Relaxed structures from a DFT study of Cd on Zr's site in ZrO2 (Pca21)

They can include metastable forms and reference structures, such as a clean host or a free molecule. Learned potentials proposed many of the starting structures, and made any amorphous part.

A periodic cell (CdO64Zr31, charge +1, net moment 1 μB), relaxed in HSE06:
96
Lattice="10.5722 0 0 5.2861 -10.1442 0 5.2861 0 -10.1948" pbc="T T T"
Zr 16.071 -9.1 -10.168
Zr 18.662 -6.267 -10.191
Zr 10.69 -3.866 -10.177
Zr 16.047 -3.863 -10.188
Zr 13.379 -1.214 -10.185
Cd 10.66 -8.943 -10.135
Zr 13.342 -5.996 -10.036
O 14.602 -9.94 -8.923
O 17.283 -5.236 -8.901
O 9.327 -4.875 -8.904
O 14.653 -4.855 -8.899
O 6.703 -0.182 -8.863
O 11.939 -0.207 -8.926
O 19.802 -10.036 -8.844
O 11.952 -5.174 -8.835
O 11.416 -7.857 -8.364
O 16.568 -7.941 -8.417
O 8.655 -7.285 -8.392
O 11.23 -2.851 -8.351
O 5.982 -2.848 -8.38
O 8.587 -2.157 -8.392
O 13.937 -7.202 -8.34
O 13.896 -2.232 -8.346
Zr 18.328 -8.977 -7.65
Zr 13.08 -8.921 -7.615
Zr 15.705 -6.269 -7.619
Zr 10.346 -6.218 -7.609
Zr 7.729 -3.857 -7.633
Zr 13.011 -3.835 -7.55
Zr 5.063 -1.181 -7.621
Zr 10.361 -1.179 -7.631
O 9.1 -4.891 -6.363
O 14.401 -4.895 -6.351
O 6.483 -0.159 -6.369
O 11.763 -0.169 -6.382
O 9.123 -9.957 -6.335
O 14.415 -9.953 -6.349
O 6.468 -5.233 -6.349
O 11.732 -5.231 -6.321
O 9.84 -7.272 -5.868
O 7.194 -7.939 -5.839
O 12.495 -7.93 -5.827
O 15.141 -7.274 -5.823
O 7.185 -2.858 -5.819
O 12.46 -2.861 -5.792
O 4.537 -2.214 -5.824
O 9.823 -2.198 -5.845
Zr 16.019 -8.958 -5.083
Zr 10.738 -8.936 -5.109
Zr 8.067 -6.27 -5.092
Zr 13.373 -6.249 -5.086
Zr 5.436 -3.894 -5.074
Zr 10.697 -3.855 -5.07
Zr 8.083 -1.187 -5.079
Zr 13.371 -1.187 -5.1
O 11.998 -0.194 -3.855
O 9.363 -9.985 -3.837
O 14.663 -9.973 -3.817
O 6.724 -5.25 -3.797
O 11.983 -5.248 -3.802
O 9.353 -4.894 -3.82
O 14.628 -4.897 -3.809
O 6.713 -0.17 -3.814
O 8.706 -7.3 -3.373
O 11.282 -7.927 -3.304
O 13.938 -7.298 -3.31
O 6.002 -2.894 -3.262
O 11.265 -2.864 -3.256
O 3.355 -2.2 -3.278
O 8.647 -2.217 -3.286
O 6.07 -7.947 -3.23
Zr 7.849 -9.034 -2.665
Zr 10.417 -6.221 -2.633
Zr 5.134 -1.204 -2.559
Zr 13.049 -8.969 -2.544
Zr 5.097 -6.278 -2.538
Zr 7.76 -3.881 -2.536
Zr 13.036 -3.872 -2.545
Zr 10.411 -1.146 -2.499
O 14.319 -10.061 -1.327
O 9.215 -10.01 -1.312
O 11.742 -5.283 -1.258
O 3.825 -4.862 -1.261
O 9.159 -4.905 -1.26
O 6.505 -0.241 -1.264
O 1.341 -0.108 -1.308
O 6.488 -5.296 -1.211
O 12.353 -7.916 -0.763
O 8.124 -7.801 -0.837
O 9.537 -7.449 -0.779
O 4.515 -7.203 -0.784
O 1.92 -2.865 -0.739
O 7.214 -2.934 -0.7
O 4.56 -2.198 -0.729
O 9.866 -2.189 -0.711
Zr 2.803 -1.162 -0.048

A periodic cell (CdO64Zr31), relaxed in HSE06:
96
Lattice="10.5722 0 0 5.2861 -10.1442 0 5.2861 0 -10.1948" pbc="T T T"
Zr 16.059 -9.102 -10.165
Zr 10.682 -3.859 -10.171
Zr 16.055 -3.864 -10.184
Zr 13.378 -1.216 -10.185
Cd 10.636 -8.943 -10.146
Zr 13.345 -5.997 -10.026
O 14.604 -9.952 -8.921
O 19.8 -10.032 -8.856
O 17.281 -5.245 -8.902
O 9.343 -4.901 -8.915
O 14.658 -4.855 -8.9
O 11.941 -0.207 -8.93
O 11.976 -5.15 -8.838
O 6.736 -0.234 -8.839
O 16.561 -7.955 -8.408
O 8.634 -7.281 -8.389
O 13.948 -7.207 -8.353
O 5.991 -2.872 -8.375
O 8.636 -2.213 -8.389
O 13.923 -2.225 -8.354
O 11.386 -7.826 -8.309
O 11.26 -2.84 -8.349
Zr 18.333 -8.977 -7.66
Zr 5.119 -1.155 -7.658
Zr 13.017 -8.933 -7.647
Zr 10.382 -6.254 -7.617
Zr 15.706 -6.278 -7.622
Zr 7.744 -3.873 -7.634
Zr 13.028 -3.819 -7.554
Zr 10.356 -1.183 -7.631
O 14.409 -9.955 -6.358
O 14.41 -4.893 -6.357
O 11.772 -0.172 -6.392
O 9.137 -9.948 -6.35
O 6.473 -5.238 -6.347
O 11.748 -5.23 -6.321
O 9.102 -4.879 -6.347
O 6.473 -0.155 -6.341
O 7.199 -7.942 -5.84
O 12.502 -7.944 -5.793
O 9.844 -7.26 -5.843
O 15.151 -7.264 -5.818
O 7.191 -2.854 -5.82
O 12.469 -2.863 -5.787
O 4.553 -2.209 -5.833
O 9.834 -2.19 -5.831
Zr 16.014 -8.961 -5.099
Zr 10.739 -8.929 -5.099
Zr 8.068 -6.265 -5.093
Zr 13.371 -6.253 -5.095
Zr 5.439 -3.886 -5.083
Zr 10.697 -3.861 -5.077
Zr 8.082 -1.176 -5.079
Zr 13.392 -1.184 -5.124
O 12.003 -0.194 -3.879
O 9.358 -9.986 -3.835
O 14.665 -9.969 -3.822
O 6.727 -5.241 -3.797
O 11.981 -5.247 -3.802
O 9.356 -4.892 -3.814
O 14.629 -4.896 -3.817
O 6.715 -0.168 -3.798
O 8.699 -7.297 -3.366
O 11.269 -7.93 -3.284
O 13.926 -7.291 -3.313
O 5.993 -2.892 -3.257
O 11.261 -2.864 -3.256
O 3.353 -2.198 -3.289
O 8.638 -2.219 -3.288
O 6.062 -7.947 -3.237
Zr 7.833 -9.044 -2.668
Zr 10.41 -6.217 -2.629
Zr 13.043 -8.961 -2.538
Zr 5.087 -6.273 -2.535
Zr 7.755 -3.879 -2.535
Zr 13.035 -3.864 -2.546
Zr 5.122 -1.207 -2.541
Zr 10.413 -1.143 -2.503
O 14.297 -10.078 -1.343
O 9.193 -10.008 -1.305
O 11.744 -5.279 -1.259
O 9.156 -4.908 -1.26
O 3.822 -4.836 -1.268
O 6.49 -0.235 -1.257
O 1.324 -0.114 -1.334
O 6.478 -5.302 -1.202
O 12.338 -7.916 -0.757
O 8.107 -7.8 -0.841
O 9.531 -7.452 -0.786
O 4.477 -7.2 -0.815
O 1.917 -2.859 -0.736
O 7.214 -2.933 -0.704
O 4.566 -2.188 -0.717
O 9.867 -2.193 -0.712
Zr 13.385 -6.265 -0.002
Zr 2.764 -1.143 0

A periodic cell (CdO64Zr31, charge -1, net moment 1 μB), relaxed in HSE06:
96
Lattice="10.5722 0 0 5.2861 -10.1442 0 5.2861 0 -10.1948" pbc="T T T"
Zr 10.733 -3.895 -10.177
Zr 15.998 -3.875 -10.167
Zr 13.381 -1.171 -10.193
Cd 10.736 -8.92 -10.143
Zr 18.557 -6.256 -10.126
O 14.65 -9.98 -8.93
O 19.846 -10.009 -8.874
O 12 -5.264 -8.925
O 17.261 -5.236 -8.882
O 9.334 -4.877 -8.906
O 14.649 -4.911 -8.903
O 11.972 -0.197 -8.931
O 6.762 -0.252 -8.843
O 16.59 -7.933 -8.405
O 8.631 -7.267 -8.366
O 13.941 -7.303 -8.404
O 5.993 -2.874 -8.366
O 11.293 -2.884 -8.387
O 8.662 -2.217 -8.374
O 13.938 -2.245 -8.401
O 11.317 -7.927 -8.143
Zr 18.346 -8.991 -7.67
Zr 5.121 -1.157 -7.666
Zr 10.398 -1.199 -7.658
Zr 13.027 -8.974 -7.631
Zr 10.39 -6.257 -7.625
Zr 15.679 -6.27 -7.635
Zr 7.763 -3.87 -7.634
Zr 13.052 -3.896 -7.643
O 14.433 -9.982 -6.377
O 11.77 -5.252 -6.35
O 6.476 -5.243 -6.362
O 14.406 -4.909 -6.363
O 11.788 -0.184 -6.396
O 9.139 -9.959 -6.347
O 9.122 -4.894 -6.35
O 6.484 -0.187 -6.334
O 7.215 -7.942 -5.852
O 9.865 -7.256 -5.788
O 15.147 -7.273 -5.835
O 7.217 -2.865 -5.83
O 12.5 -2.871 -5.835
O 4.562 -2.205 -5.849
O 9.864 -2.211 -5.837
O 12.546 -7.98 -5.733
Zr 10.743 -8.956 -5.087
Zr 16.034 -8.973 -5.123
Zr 8.1 -6.278 -5.093
Zr 13.378 -6.268 -5.074
Zr 5.452 -3.865 -5.113
Zr 10.735 -3.884 -5.082
Zr 8.101 -1.184 -5.09
Zr 13.387 -1.188 -5.096
O 12.009 -0.156 -3.861
O 9.381 -9.988 -3.811
O 14.667 -9.964 -3.843
O 6.739 -5.237 -3.828
O 12.022 -5.243 -3.798
O 9.377 -4.896 -3.808
O 14.666 -4.878 -3.821
O 6.734 -0.182 -3.809
O 6.003 -7.936 -3.322
O 11.289 -7.943 -3.26
O 8.653 -7.286 -3.297
O 13.959 -7.269 -3.27
O 6.01 -2.861 -3.307
O 11.305 -2.869 -3.269
O 3.355 -2.214 -3.29
O 8.664 -2.208 -3.305
Zr 13.061 -8.966 -2.562
Zr 5.177 -6.229 -2.644
Zr 7.753 -8.976 -2.531
Zr 10.396 -6.265 -2.542
Zr 7.773 -3.868 -2.539
Zr 13.032 -3.871 -2.525
Zr 5.129 -1.192 -2.541
Zr 10.422 -1.152 -2.524
O 9.16 -9.958 -1.262
O 14.363 -10.025 -1.334
O 6.477 -5.197 -1.303
O 9.117 -4.902 -1.263
O 1.33 -0.307 -1.337
O 6.471 -0.168 -1.272
O 11.749 -5.254 -1.25
O 3.853 -4.976 -1.242
O 7.24 -7.87 -0.837
O 4.549 -2.242 -0.767
O 12.547 -7.963 -0.722
O 9.886 -7.269 -0.734
O 4.564 -6.968 -0.72
O 1.951 -2.937 -0.694
O 7.204 -2.851 -0.749
O 9.865 -2.209 -0.742
Zr 10.726 -8.972 0
Zr 8.087 -6.276 -0.004
Zr 2.784 -1.174 -0.004

A periodic cell (CdO64Zr31, charge -2), relaxed in HSE06:
96
Lattice="10.5722 0 0 5.2861 -10.1442 0 5.2861 0 -10.1948" pbc="T T T"
Cd 10.711 -8.901 -10.152
Zr 16.028 -3.891 -10.182
Zr 13.378 -1.182 -10.186
O 14.642 -9.973 -8.926
O 19.842 -10.028 -8.872
O 12.002 -5.254 -8.924
O 17.288 -5.256 -8.909
O 9.356 -4.89 -8.923
O 14.653 -4.904 -8.913
O 11.968 -0.197 -8.931
O 6.761 -0.257 -8.831
O 16.579 -7.957 -8.374
O 8.643 -7.266 -8.372
O 13.945 -7.289 -8.399
O 5.991 -2.891 -8.36
O 11.292 -2.88 -8.379
O 8.66 -2.225 -8.375
O 13.935 -2.248 -8.377
O 11.326 -7.924 -8.126
Zr 18.352 -8.984 -7.679
Zr 15.696 -6.268 -7.655
Zr 5.121 -1.162 -7.664
Zr 10.394 -1.192 -7.663
Zr 13.027 -8.967 -7.636
Zr 10.398 -6.264 -7.626
Zr 7.757 -3.888 -7.648
Zr 13.049 -3.9 -7.643
O 14.429 -9.984 -6.376
O 6.484 -5.251 -6.365
O 11.779 -5.249 -6.354
O 9.126 -4.893 -6.359
O 14.422 -4.903 -6.372
O 11.791 -0.185 -6.396
O 9.144 -9.959 -6.35
O 6.487 -0.188 -6.326
O 7.231 -7.948 -5.847
O 15.15 -7.274 -5.85
O 9.869 -7.249 -5.783
O 7.219 -2.871 -5.83
O 12.507 -2.876 -5.821
O 4.572 -2.203 -5.83
O 9.866 -2.205 -5.838
O 12.549 -7.983 -5.732
Zr 16.037 -8.964 -5.121
Zr 10.747 -8.949 -5.086
Zr 8.093 -6.271 -5.082
Zr 13.391 -6.264 -5.082
Zr 5.455 -3.882 -5.095
Zr 10.738 -3.879 -5.082
Zr 8.101 -1.188 -5.087
Zr 13.39 -1.184 -5.098
O 12.007 -0.158 -3.865
O 9.375 -9.977 -3.819
O 14.67 -9.963 -3.842
O 6.746 -5.222 -3.825
O 12.016 -5.243 -3.814
O 9.379 -4.897 -3.816
O 14.662 -4.899 -3.825
O 6.735 -0.18 -3.801
O 11.277 -7.95 -3.257
O 6.006 -7.923 -3.334
O 8.659 -7.275 -3.296
O 13.925 -7.271 -3.29
O 5.996 -2.857 -3.288
O 11.282 -2.865 -3.275
O 3.352 -2.194 -3.279
O 8.65 -2.219 -3.313
Zr 7.741 -8.959 -2.532
Zr 13.059 -8.964 -2.536
Zr 5.114 -6.27 -2.521
Zr 10.405 -6.264 -2.542
Zr 7.766 -3.875 -2.545
Zr 13.043 -3.87 -2.536
Zr 5.122 -1.173 -2.536
Zr 10.417 -1.158 -2.515
O 14.318 -10.091 -1.356
O 9.156 -9.936 -1.27
O 11.784 -5.251 -1.274
O 6.482 -5.205 -1.281
O 9.13 -4.895 -1.276
O 3.845 -4.814 -1.279
O 1.312 -0.283 -1.339
O 6.457 -0.165 -1.267
O 7.29 -7.863 -0.837
O 4.506 -7.142 -0.799
O 12.507 -7.961 -0.719
O 9.903 -7.241 -0.72
O 1.935 -2.9 -0.697
O 7.2 -2.861 -0.744
O 4.566 -2.175 -0.726
O 9.861 -2.23 -0.727
Zr 10.726 -8.955 -0.004
Zr 8.089 -6.266 -0.012
Zr 13.406 -6.258 -0.017
Zr 5.433 -3.876 -0.007
Zr 2.775 -1.154 -0.009

A periodic cell (CdO64Zr31, charge -1, net moment 1 μB), relaxed in HSE06:
96
Lattice="10.5722 0 0 5.2861 -10.1442 0 5.2861 0 -10.1948" pbc="T T T"
Zr 10.712 -3.872 -10.193
Zr 16.057 -3.871 -10.189
Zr 13.37 -1.191 -10.188
Cd 10.702 -8.93 -10.145
Zr 13.405 -6.108 -10.139
O 14.631 -9.965 -8.933
O 19.827 -10.028 -8.875
O 17.295 -5.255 -8.91
O 12.003 -5.221 -8.892
O 9.359 -4.891 -8.921
O 14.664 -4.881 -8.912
O 11.956 -0.191 -8.942
O 6.754 -0.242 -8.849
O 16.569 -7.956 -8.388
O 8.642 -7.269 -8.374
O 13.939 -7.245 -8.37
O 5.998 -2.881 -8.369
O 11.284 -2.869 -8.378
O 8.651 -2.216 -8.384
O 13.931 -2.236 -8.369
O 11.331 -7.913 -8.145
Zr 18.346 -8.982 -7.678
Zr 5.125 -1.158 -7.668
Zr 10.384 -1.189 -7.661
Zr 13.034 -8.947 -7.639
Zr 10.394 -6.259 -7.614
Zr 15.705 -6.274 -7.637
Zr 7.761 -3.884 -7.647
Zr 13.042 -3.869 -7.606
O 9.15 -9.955 -6.36
O 14.433 -9.972 -6.378
O 6.486 -5.25 -6.362
O 9.119 -4.891 -6.354
O 14.422 -4.9 -6.369
O 11.79 -0.185 -6.405
O 11.771 -5.247 -6.34
O 6.496 -0.186 -6.341
O 7.221 -7.954 -5.839
O 15.158 -7.268 -5.826
O 9.863 -7.249 -5.786
O 7.213 -2.874 -5.825
O 12.492 -2.877 -5.813
O 4.57 -2.206 -5.837
O 9.859 -2.204 -5.842
O 12.546 -7.981 -5.733
Zr 16.029 -8.97 -5.119
Zr 10.752 -8.945 -5.104
Zr 8.085 -6.275 -5.087
Zr 13.384 -6.259 -5.083
Zr 5.449 -3.887 -5.099
Zr 10.722 -3.878 -5.077
Zr 8.098 -1.185 -5.096
Zr 13.396 -1.193 -5.124
O 12.007 -0.183 -3.888
O 9.367 -9.983 -3.834
O 14.665 -9.966 -3.841
O 12.001 -5.253 -3.807
O 6.732 -5.238 -3.817
O 9.367 -4.906 -3.812
O 14.649 -4.898 -3.825
O 6.723 -0.184 -3.808
O 6.027 -7.952 -3.28
O 11.268 -7.954 -3.261
O 8.656 -7.287 -3.305
O 13.93 -7.271 -3.279
O 5.993 -2.875 -3.28
O 11.273 -2.872 -3.267
O 3.351 -2.198 -3.29
O 8.645 -2.222 -3.312
Zr 7.786 -9.027 -2.63
Zr 10.399 -6.263 -2.567
Zr 7.76 -3.875 -2.553
Zr 13.05 -8.967 -2.546
Zr 5.115 -6.27 -2.537
Zr 13.042 -3.876 -2.547
Zr 5.122 -1.192 -2.544
Zr 10.41 -1.157 -2.516
O 14.302 -10.09 -1.357
O 1.312 -0.237 -1.355
O 9.154 -9.954 -1.29
O 11.77 -5.273 -1.267
O 6.509 -5.249 -1.252
O 9.158 -4.863 -1.27
O 3.848 -4.84 -1.282
O 6.455 -0.179 -1.271
O 7.461 -7.889 -0.786
O 4.562 -7.162 -0.779
O 12.467 -7.943 -0.728
O 9.754 -7.294 -0.733
O 1.939 -2.893 -0.718
O 7.205 -2.884 -0.74
O 4.569 -2.183 -0.73
O 9.869 -2.204 -0.717
Zr 10.729 -8.992 -0.002
Zr 13.411 -6.264 -0.006
Zr 2.776 -1.154 -0.013

A periodic cell (CdO64Zr31, charge +2), relaxed in HSE06:
96
Lattice="10.5722 0 0 5.2861 -10.1442 0 5.2861 0 -10.1948" pbc="T T T"
Zr 16.102 -9.123 -10.176
Zr 10.725 -3.894 -10.173
Zr 16.056 -3.877 -10.19
Zr 13.413 -1.221 -10.187
Cd 10.694 -8.949 -10.101
Zr 18.632 -6.293 -10.147
Zr 13.363 -6.023 -10.036
O 14.625 -9.959 -8.93
O 17.304 -5.253 -8.898
O 9.343 -4.886 -8.897
O 14.679 -4.882 -8.899
O 6.69 -0.185 -8.926
O 11.963 -0.226 -8.93
O 19.821 -10.047 -8.838
O 11.985 -5.176 -8.835
O 11.447 -7.826 -8.465
O 16.604 -7.944 -8.442
O 8.684 -7.313 -8.4
O 6.003 -2.874 -8.384
O 11.252 -2.867 -8.358
O 8.607 -2.166 -8.393
O 13.923 -2.248 -8.366
O 13.962 -7.236 -8.347
Zr 13.094 -8.963 -7.655
Zr 18.348 -9.003 -7.644
Zr 15.725 -6.288 -7.615
Zr 10.377 -6.214 -7.616
Zr 7.756 -3.869 -7.63
Zr 13.044 -3.848 -7.553
Zr 5.092 -1.199 -7.635
Zr 10.389 -1.196 -7.634
O 14.428 -9.961 -6.358
O 6.494 -5.247 -6.354
O 9.132 -4.901 -6.358
O 6.509 -0.171 -6.4
O 11.784 -0.183 -6.385
O 9.146 -9.978 -6.334
O 11.757 -5.241 -6.321
O 14.422 -4.916 -6.35
O 12.492 -7.923 -5.901
O 9.861 -7.298 -5.9
O 7.213 -7.95 -5.842
O 15.161 -7.294 -5.822
O 7.212 -2.87 -5.822
O 12.486 -2.875 -5.799
O 4.564 -2.233 -5.839
O 9.85 -2.207 -5.84
Zr 10.759 -8.955 -5.121
Zr 16.044 -8.979 -5.086
Zr 8.098 -6.282 -5.101
Zr 13.394 -6.266 -5.094
Zr 5.463 -3.904 -5.085
Zr 10.726 -3.867 -5.07
Zr 8.111 -1.201 -5.082
Zr 13.401 -1.208 -5.098
O 12.029 -0.212 -3.855
O 9.4 -10.008 -3.838
O 14.689 -9.991 -3.815
O 6.749 -5.274 -3.799
O 12.017 -5.264 -3.799
O 9.383 -4.907 -3.819
O 14.662 -4.912 -3.81
O 6.743 -0.178 -3.832
O 8.745 -7.323 -3.392
O 11.33 -7.93 -3.33
O 13.987 -7.318 -3.319
O 6.04 -2.913 -3.274
O 11.308 -2.883 -3.252
O 3.388 -2.23 -3.284
O 8.683 -2.222 -3.276
O 6.102 -7.962 -3.231
Zr 7.897 -9.053 -2.669
Zr 13.078 -8.974 -2.559
Zr 5.163 -6.285 -2.589
Zr 10.444 -6.234 -2.635
Zr 5.166 -1.231 -2.563
Zr 7.792 -3.896 -2.531
Zr 13.064 -3.899 -2.541
Zr 10.45 -1.159 -2.509
O 9.25 -10.04 -1.312
O 14.397 -10.008 -1.296
O 9.18 -4.922 -1.258
O 6.555 -0.259 -1.277
O 1.368 -0.108 -1.316
O 6.516 -5.314 -1.221
O 11.759 -5.304 -1.246
O 3.856 -4.988 -1.24
O 8.166 -7.818 -0.854
O 12.392 -7.934 -0.775
O 9.575 -7.469 -0.792
O 4.606 -7.221 -0.742
O 1.954 -2.9 -0.742
O 7.245 -2.945 -0.701
O 4.577 -2.248 -0.75
O 9.899 -2.19 -0.723
Zr 2.82 -1.18 -0.047

A periodic cell (CdO64Zr31, charge +2), relaxed in DD-RSH-CAM:
96
Lattice="10.5722 0 0 5.2861 -10.1442 0 5.2861 0 -10.1948" pbc="T T T"
Zr 16.097 -9.116 -10.159
Zr 10.728 -3.887 -10.156
Zr 16.048 -3.87 -10.177
Zr 13.409 -1.224 -10.177
Cd 10.693 -8.953 -10.098
Zr 18.606 -6.298 -10.12
Zr 13.368 -6.032 -10.016
O 14.639 -9.975 -8.919
O 17.321 -5.231 -8.887
O 9.36 -4.898 -8.89
O 14.699 -4.911 -8.892
O 6.7 -0.162 -8.913
O 11.975 -0.206 -8.925
O 19.826 -10.061 -8.823
O 12.007 -5.154 -8.826
O 16.62 -7.921 -8.464
O 11.488 -7.777 -8.524
O 8.698 -7.325 -8.414
O 13.974 -7.262 -8.364
O 6.013 -2.852 -8.403
O 11.266 -2.843 -8.385
O 13.937 -2.275 -8.398
O 8.62 -2.186 -8.41
Zr 13.096 -8.969 -7.635
Zr 18.352 -9.003 -7.633
Zr 15.726 -6.295 -7.598
Zr 10.375 -6.202 -7.599
Zr 7.755 -3.854 -7.619
Zr 5.088 -1.204 -7.625
Zr 10.385 -1.204 -7.621
Zr 13.045 -3.834 -7.535
O 9.103 -4.926 -6.356
O 11.757 -0.159 -6.385
O 6.476 -0.146 -6.388
O 9.123 -9.994 -6.318
O 14.404 -9.981 -6.347
O 6.466 -5.229 -6.344
O 11.73 -5.216 -6.311
O 14.39 -4.939 -6.343
O 7.195 -7.931 -5.863
O 12.476 -7.906 -5.916
O 9.846 -7.318 -5.924
O 4.543 -2.26 -5.868
O 9.829 -2.232 -5.865
O 15.145 -7.311 -5.837
O 7.194 -2.849 -5.843
O 12.461 -2.845 -5.823
Zr 16.039 -8.974 -5.077
Zr 10.753 -8.945 -5.103
Zr 8.094 -6.295 -5.089
Zr 13.387 -6.282 -5.076
Zr 5.46 -3.895 -5.076
Zr 10.722 -3.856 -5.057
Zr 8.109 -1.209 -5.066
Zr 13.401 -1.22 -5.088
O 12.052 -0.192 -3.862
O 9.419 -10.027 -3.819
O 14.712 -10.01 -3.807
O 6.765 -5.264 -3.788
O 12.037 -5.25 -3.785
O 9.402 -4.926 -3.814
O 14.685 -4.926 -3.802
O 6.763 -0.164 -3.821
O 11.354 -7.905 -3.353
O 8.769 -7.349 -3.417
O 14.012 -7.338 -3.329
O 6.057 -2.892 -3.298
O 11.327 -2.865 -3.272
O 3.402 -2.251 -3.306
O 8.699 -2.249 -3.302
O 6.122 -7.948 -3.241
Zr 7.91 -9.06 -2.663
Zr 5.179 -6.282 -2.592
Zr 10.452 -6.235 -2.626
Zr 13.081 -8.973 -2.55
Zr 7.795 -3.89 -2.519
Zr 13.066 -3.894 -2.527
Zr 5.171 -1.243 -2.541
Zr 10.456 -1.165 -2.501
O 9.235 -10.057 -1.296
O 14.384 -10.024 -1.293
O 6.537 -0.243 -1.266
O 1.361 -0.109 -1.323
O 6.502 -5.303 -1.205
O 11.737 -5.284 -1.24
O 3.841 -5.026 -1.233
O 9.158 -4.929 -1.248
O 8.191 -7.793 -0.883
O 12.39 -7.925 -0.791
O 9.588 -7.472 -0.815
O 1.938 -2.887 -0.756
O 4.551 -2.279 -0.775
O 4.6 -7.216 -0.743
O 7.224 -2.918 -0.731
O 9.884 -2.205 -0.745
Zr 2.811 -1.187 -0.032

A periodic cell (CdO64Zr31, charge +1, net moment 1 μB), relaxed in DD-RSH-CAM:
96
Lattice="10.5722 0 0 5.2861 -10.1442 0 5.2861 0 -10.1948" pbc="T T T"
Zr 16.062 -9.097 -10.153
Zr 18.665 -6.274 -10.186
Zr 10.682 -3.854 -10.177
Zr 16.05 -3.866 -10.179
Zr 13.375 -1.227 -10.17
Zr 8.049 -1.148 -10.18
Zr 13.333 -5.991 -10.041
O 14.642 -9.975 -8.891
O 17.29 -5.232 -8.896
O 9.32 -4.864 -8.904
O 14.662 -4.898 -8.897
O 11.971 -0.18 -8.922
O 19.831 -10.033 -8.839
O 11.957 -5.169 -8.82
O 6.749 -0.159 -8.834
O 16.566 -7.919 -8.43
O 11.463 -7.73 -8.408
O 8.714 -7.303 -8.411
O 13.844 -7.255 -8.369
O 5.994 -2.838 -8.404
O 11.269 -2.835 -8.384
O 8.631 -2.203 -8.39
O 13.927 -2.249 -8.377
Zr 13.099 -9.017 -7.585
Zr 18.338 -8.971 -7.64
Zr 15.685 -6.28 -7.598
Zr 10.305 -6.109 -7.56
Zr 7.705 -3.842 -7.635
Zr 5.108 -1.157 -7.639
Zr 10.381 -1.208 -7.615
Zr 13.022 -3.817 -7.539
O 11.75 -0.143 -6.389
O 9.116 -9.96 -6.332
O 14.401 -10.002 -6.331
O 6.418 -5.222 -6.347
O 11.698 -5.183 -6.298
O 9.053 -4.896 -6.349
O 14.359 -4.926 -6.35
O 6.454 -0.135 -6.337
O 7.182 -7.916 -5.863
O 9.831 -7.277 -5.895
O 15.118 -7.309 -5.856
O 4.534 -2.236 -5.865
O 12.477 -7.93 -5.833
O 7.167 -2.838 -5.839
O 12.449 -2.824 -5.82
O 9.817 -2.218 -5.848
Zr 16.025 -8.958 -5.069
Zr 10.734 -8.912 -5.085
Zr 8.054 -6.285 -5.066
Zr 13.358 -6.277 -5.076
Zr 5.423 -3.885 -5.065
Zr 13.395 -1.189 -5.105
Zr 10.704 -3.827 -5.027
Zr 8.077 -1.206 -5.042
O 12.033 -0.174 -3.878
O 9.386 -10.001 -3.816
O 14.695 -9.996 -3.809
O 6.747 -5.23 -3.795
O 12.009 -5.234 -3.782
O 9.377 -4.915 -3.813
O 14.649 -4.921 -3.805
O 6.737 -0.151 -3.79
O 8.733 -7.327 -3.397
O 11.303 -7.902 -3.314
O 13.957 -7.324 -3.341
O 6.015 -2.871 -3.281
O 11.289 -2.845 -3.265
O 8.666 -2.254 -3.313
O 3.377 -2.222 -3.312
O 6.092 -7.931 -3.249
Zr 7.859 -9.051 -2.657
Zr 10.426 -6.218 -2.62
Zr 13.049 -8.962 -2.527
Zr 5.091 -6.287 -2.525
Zr 7.757 -3.882 -2.531
Zr 13.052 -3.861 -2.524
Zr 5.129 -1.214 -2.524
Zr 10.423 -1.154 -2.488
O 14.289 -10.098 -1.335
O 9.187 -10.017 -1.28
O 11.733 -5.268 -1.251
O 3.811 -4.861 -1.255
O 9.144 -4.909 -1.259
O 1.327 -0.124 -1.338
O 6.472 -5.289 -1.199
O 6.479 -0.222 -1.247
O 8.13 -7.768 -0.875
O 12.341 -7.906 -0.772
O 9.533 -7.449 -0.792
O 4.473 -7.213 -0.828
O 7.195 -2.914 -0.727
O 1.908 -2.85 -0.741
O 4.542 -2.212 -0.739
O 9.856 -2.21 -0.726
Cd 5.322 -8.99 -0.022
